Relaxed structures: Hf2SSe2Te

Sheets with different numbers of (100) layers were taken from layered Hf2SSe2Te, stacked as in the bulk. Indices refer to the conventional cell of the ordered crystal (Pm). Each sheet stands free in vacuum, and its atoms and in-plane lattice relaxed.

A sheet of Hf2SSe2Te (Pm), 1 layer, relaxed in PBE+D3(BJ) (VASP):
6
Lattice="3.734 0 0 0 6.4673 0 0 0 16.4756" pbc="T T F"
Se 0 4.292 6.522
Se 1.867 1.097 6.558
Hf 1.867 3.274 8.098
Hf 0 6.427 8.125
S 1.867 5.398 9.493
Te 0 2.149 10.007
